Relaxed structures: TaN

In TaN, every N atom was replaced by C, P or As. Each began in the structure of TaN, and the atoms and the lattice relaxed within its symmetry.

TaP (P63mc), unstable to distortion according to a learned potential, relaxed in PBEsol (VASP):
{"group": "P6_3mc", "cell": {"a": 3.322, "c": 7.789}, "sites": [["P", "2b", "1/3", "2/3", 0.3468], ["Ta", "2b", "1/3", "2/3", 0.0382]]}

TaAs (P63mc), unstable to distortion according to a learned potential, relaxed in PBEsol (VASP):
{"group": "P6_3mc", "cell": {"a": 2.994, "c": 9.295}, "sites": [["As", "2b", "1/3", "2/3", 0.3321], ["Ta", "2b", "1/3", "2/3", 0.0529]]}

TaC (P63mc), held on the lattice of TaN, relaxed in PBEsol (VASP):
{"group": "P6_3mc", "cell": {"a": 3.123, "c": 6.061}, "sites": [["C", "2b", "1/3", "2/3", 0.3648], ["Ta", "2b", "1/3", "2/3", 0.0202]]}
